Relaxed structures: InAl4P5

In InAl4P5, one In atom in 5 was replaced by Mg or Si. All runs used one cell of 50 atoms, in which the atoms and the lattice relaxed.

Mg substituting for In in InAl4P5 (Cm), 1 in 5, relaxed in r2SCAN:
50
Lattice="4.7254 0 -8.4044 -8.3252 0 -8.4358 6.5253 9.7531 0.0157" pbc="T T T"
Al 2.942 9.752 -16.79
P -2.951 1.954 -15.592
Al -0.626 1.953 -15.074
Al -0.621 5.856 -15.084
P -0.022 3.901 -13.843
P -0.02 7.802 -13.837
Al 2.343 7.802 -13.533
P -3.561 0.007 -12.357
P 2.964 5.844 -12.342
Al -1.251 3.902 -11.806
Al 5.271 5.875 -11.789
Al 5.271 9.73 -11.789
P -0.761 1.943 -10.551
P -0.768 5.854 -10.538
P 5.77 7.802 -10.54
In -4.788 0.006 -10.132
In 1.745 1.892 -10.102
In 1.737 5.846 -10.116
P -4.111 1.971 -8.682
P 2.415 3.881 -8.666
P -4.106 5.914 -8.667
P 2.415 7.802 -8.657
P 8.944 9.691 -8.636
Al -1.765 1.951 -8.401
Al 4.76 3.9 -8.385
Al -1.783 5.853 -8.386
Al 4.769 7.802 -8.412
P -1.153 0.001 -7.187
P -1.151 3.898 -7.172
P 5.373 5.851 -7.171
P -1.147 7.802 -7.167
Al 1.173 3.899 -6.654
Al 1.175 7.802 -6.648
Al 7.704 9.749 -6.648
P -4.739 0.003 -5.443
P 1.778 1.95 -5.423
P 1.787 5.849 -5.428
Al 4.143 1.959 -5.113
Al -2.382 3.893 -5.129
Al 4.161 5.877 -5.116
Al 4.161 9.728 -5.116
P -1.757 1.941 -3.931
P 4.769 3.911 -3.915
P 4.761 7.802 -3.911
Al 0.549 1.95 -3.386
Al 7.047 7.802 -3.379
P 1.039 3.908 -2.131
P 7.557 9.751 -2.102
In 3.544 3.96 -1.682
Mg 3.516 7.802 -1.736

Mg substituting for In in InAl4P5 (Cm), 1 in 5, relaxed in PBEsol:
50
Lattice="4.7126 0 -8.3772 -8.2999 0 -8.407 6.5063 9.7478 0.0149" pbc="T T T"
Al -3.573 0.001 -16.748
P -2.941 1.954 -15.541
Al -0.622 1.951 -15.024
Al -0.616 5.851 -15.034
P -0.022 3.899 -13.798
P -0.019 7.798 -13.795
Al 2.339 7.798 -13.488
P -3.553 0.008 -12.314
P 2.953 5.84 -12.299
Al -1.244 3.9 -11.763
Al 5.256 5.869 -11.75
Al 5.256 9.727 -11.75
P -0.751 1.942 -10.517
P -0.761 5.851 -10.502
P 5.754 7.798 -10.508
In -4.771 0.005 -10.094
In 1.745 1.891 -10.06
In 1.735 5.843 -10.079
P -4.101 1.967 -8.66
P 2.405 3.881 -8.645
P -4.098 5.913 -8.646
P 2.405 7.798 -8.635
P 8.915 9.683 -8.617
Al -1.76 1.95 -8.374
Al 4.747 3.898 -8.36
Al -1.779 5.848 -8.356
Al 4.755 7.798 -8.382
P -1.148 0.001 -7.166
P 5.358 5.847 -7.151
P -1.147 3.894 -7.149
P -1.144 7.798 -7.147
Al 1.171 3.897 -6.632
Al 1.172 7.798 -6.624
Al 7.684 9.746 -6.627
P -4.724 0.004 -5.426
P 1.772 1.95 -5.406
P 1.782 5.845 -5.411
Al 4.131 1.96 -5.096
Al -2.375 3.889 -5.11
Al 4.151 5.871 -5.1
Al 4.151 9.725 -5.1
P -1.754 1.939 -3.912
P 4.752 3.909 -3.897
P 4.748 7.798 -3.901
Al 0.55 1.948 -3.371
Al 7.031 7.798 -3.367
P 1.043 3.906 -2.125
P 7.539 9.745 -2.095
In 3.538 3.958 -1.668
Mg 3.507 7.798 -1.729

Si substituting for In in InAl4P5 (Cm), 1 in 5, relaxed in r2SCAN:
50
Lattice="4.7192 0 -8.3402 -8.2493 0 -8.335 6.4843 9.7734 -0.0026" pbc="T T T"
P -2.926 1.925 -15.468
Al -0.598 1.959 -14.946
P 0.023 3.937 -13.764
P -0.008 7.819 -13.701
Al 2.368 7.819 -13.402
P 3.024 5.885 -12.213
P 3.024 9.752 -12.213
Al -1.2 3.915 -11.722
Al 5.332 9.77 -11.685
P -0.723 5.859 -10.457
P -0.739 1.963 -10.445
P 5.985 7.819 -10.395
In -4.711 0.017 -10.01
In 1.755 1.925 -10.041
In 1.774 5.847 -10.013
Si 8.256 7.819 -9.987
P 8.838 9.608 -8.715
P -4.07 1.996 -8.592
P 2.414 3.868 -8.594
P 2.463 7.819 -8.614
Al -1.744 1.957 -8.296
Al 4.74 3.907 -8.298
Al -1.757 5.903 -8.345
Al 4.796 7.819 -8.297
Al -1.757 9.734 -8.345
P -1.161 3.939 -7.131
P 5.332 5.873 -7.068
P -1.13 7.819 -7.108
P 5.332 9.764 -7.068
Al 1.167 3.905 -6.608
Al 7.651 5.905 -6.626
Al 1.204 7.819 -6.618
Al 7.651 9.732 -6.626
P -4.705 0.004 -5.393
P 1.788 1.927 -5.427
P 1.779 5.86 -5.396
Al 4.145 1.929 -5.079
Al -2.339 3.935 -5.077
Al 4.111 5.868 -5.023
Al 4.111 9.769 -5.023
P -1.733 1.968 -3.904
P 4.752 3.896 -3.907
P 4.64 7.819 -3.686
Al 0.565 1.949 -3.385
Al 0.613 5.868 -3.345
Al 7.017 7.819 -3.325
P 1.042 0.005 -2.119
P 1.027 3.901 -2.107
In 3.52 3.939 -1.703
P 4.118 6.029 -0.375

Si substituting for In in InAl4P5 (Cm), 1 in 5, relaxed in PBEsol:
50
Lattice="4.7087 0 -8.3202 -8.2309 0 -8.315 6.4698 9.7553 -0.0026" pbc="T T T"
P -2.921 1.92 -15.432
Al -0.6 1.956 -14.909
P 0.025 3.93 -13.734
P -0.009 7.804 -13.668
Al 2.36 7.804 -13.368
P 3.017 5.875 -12.179
P 3.017 9.734 -12.179
Al -1.194 3.908 -11.695
Al 5.323 9.75 -11.655
P -0.735 1.96 -10.419
P -0.716 5.847 -10.431
P 5.974 7.804 -10.372
In -4.7 0.019 -9.985
In 1.751 1.919 -10.018
In 1.77 5.834 -9.988
Si 8.239 7.804 -9.964
P 8.817 9.593 -8.696
P -4.064 1.994 -8.574
P 2.406 3.859 -8.577
P 2.456 7.804 -8.6
Al -1.74 1.952 -8.274
Al 4.73 3.901 -8.277
Al -1.754 5.893 -8.325
Al 4.787 7.804 -8.281
Al -1.754 9.715 -8.325
P -1.16 3.933 -7.115
P 5.318 5.863 -7.05
P -1.128 7.804 -7.089
P 5.318 9.746 -7.05
Al 1.161 3.897 -6.591
Al 7.633 5.894 -6.611
Al 1.202 7.804 -6.603
Al 7.633 9.714 -6.611
P -4.695 0.004 -5.382
P 1.786 1.923 -5.416
P 1.775 5.849 -5.385
Al 4.137 1.924 -5.065
Al -2.333 3.929 -5.063
Al 4.102 5.86 -5.009
Al 4.102 9.749 -5.009
P -1.729 1.965 -3.892
P 4.741 3.888 -3.895
P 4.629 7.804 -3.675
Al 0.567 1.945 -3.378
Al 0.614 5.859 -3.335
Al 7.001 7.804 -3.316
P 1.045 0.006 -2.114
P 1.027 3.894 -2.101
In 3.512 3.934 -1.7
P 4.108 6.015 -0.376
